Orthorhombic VNbO4 from first principles

The starting structure is that of VO2 (Pnma), with half of the V replaced by Nb in one ordered arrangement.

How was it computed?
Structure relaxed by PBEsol in a DFT program. Also run on that structure: r2SCAN.

Computing times, on virtual CPUs of a shared Intel Xeon (Granite Rapids) server
Method | k-points | One run
PBEsol | 11×11×11 | 78 s on 8 CPUs
r2SCAN | 11×11×11 | 3.7 min on 4 CPUs
HSE06 | 6×6×6 | 5.9 min on 4 CPUs
One run is the wall time to compute the 6-atom cell from scratch, at fixed geometry with those k-points, plus any analysis of its bands, orbitals and charges, which differs between methods.

The density of states is a broadened average over interpolated bands, and can be 20% or more from the value at the Fermi level itself. PBEsol often misses the gap of magnetic compounds like this one. Bulk VNbO4 was computed with parallel spins. At its relaxed geometry under PBEsol, the lower of two antiparallel starts ends within 15 meV per magnetic atom, so the true order is left open.

What does the calculation predict?
Formation energy (eV/atom): PBEsol gives −2.450
Density of states within 0.4 eV of E_F (states/eV per atom): PBEsol gives 0.31, r2SCAN gives 0.09

What has been measured?
A sample of this composition has been made, with a cell that fits P42/mnm (Ding et al., 2023).

What is known of its stability?
At 0 K, the machine-learned potential CHGNet 0.3.0 finds almost no stiffness against one strain.

Where are the atoms?
data_VNbO4
_symmetry_space_group_name_H-M 'Imm2'
_symmetry_Int_Tables_number 44
_cell_length_a 3.946
_cell_length_b 6.144
_cell_length_c 8.677
_cell_angle_alpha 90
_cell_angle_beta 90
_cell_angle_gamma 90
loop_
_atom_site_label
_atom_site_fract_x
_atom_site_fract_y
_atom_site_fract_z
O1 0 0 0.0898
O2 0 0.251 0.7471
O3 0 0.5 0.4156
V1 0.5 0 0.1358
Nb1 0 0 0.8647